Relaxed structures: K2LiInAs2

Films of K2LiInAs2 were cut with (010) or (110) faces. Each has the bulk's composition, and bare surfaces. The in-plane lattice was held at the bulk's, and all atoms relaxed.

The (010) surface of K2LiInAs2 (Cmce), 7.8 Å film, relaxed in HSE06 (VASP):
24
Lattice="6.3957 0 0 0 12.8893 0 0 0 18.4539" pbc="T T F"
K 1.599 3.222 6.478
K 1.599 9.667 6.478
K 4.935 0 6.553
K 4.658 6.445 6.553
As 1.729 0 7.705
As 4.797 3.222 7.651
As 1.469 6.445 7.705
As 4.797 9.667 7.651
Li 0 1.541 9.227
In 3.198 1.705 9.227
In 0 4.74 9.227
Li 3.198 4.904 9.227
Li 3.198 7.986 9.227
In 0 8.149 9.227
In 3.198 11.185 9.227
Li 0 11.348 9.227
As 4.667 0 10.749
As 4.927 6.445 10.749
As 1.599 3.222 10.803
As 1.599 9.667 10.803
K 1.461 0 11.901
K 1.737 6.445 11.901
K 4.797 3.222 11.976
K 4.797 9.667 11.976

The (010) surface of K2LiInAs2 (Cmce), 7.8 Å film, relaxed in PBEsol (GPAW):
24
Lattice="6.3418 0 0 0 12.7804 0 0 0 18.4539" pbc="T T F"
K 1.585 3.195 6.505
K 1.585 9.585 6.505
K 4.88 0 6.571
K 4.633 6.39 6.571
As 4.756 3.195 7.635
As 4.756 9.585 7.635
As 1.702 0 7.692
As 1.469 6.39 7.692
Li 0 1.535 9.227
In 3.171 1.689 9.227
In 0 4.702 9.227
Li 3.171 4.855 9.227
Li 3.171 7.926 9.227
In 0 8.079 9.227
In 3.171 11.092 9.227
Li 0 11.245 9.227
As 4.64 0 10.762
As 1.585 3.195 10.819
As 4.873 6.39 10.762
As 1.585 9.585 10.819
K 1.462 0 11.883
K 4.756 3.195 11.949
K 1.709 6.39 11.883
K 4.756 9.585 11.949

The (010) surface of K2LiInAs2 (Cmce), 7.8 Å film, relaxed in r2SCAN (VASP):
24
Lattice="6.3985 0 0 0 12.8913 0 0 0 18.4539" pbc="T T F"
K 4.929 0 6.549
K 1.6 3.223 6.48
K 4.669 6.446 6.549
K 1.6 9.668 6.48
As 4.799 3.223 7.645
As 4.799 9.668 7.645
As 1.719 0 7.704
As 1.48 6.446 7.704
Li 0 1.548 9.227
In 3.199 1.704 9.227
In 0 4.741 9.227
Li 3.199 4.898 9.227
Li 3.199 7.993 9.227
In 0 8.15 9.227
In 3.199 11.187 9.227
Li 0 11.344 9.227
As 4.679 0 10.75
As 4.919 6.446 10.75
As 1.6 3.223 10.808
As 1.6 9.668 10.808
K 1.47 0 11.904
K 1.73 6.446 11.904
K 4.799 3.223 11.974
K 4.799 9.668 11.974
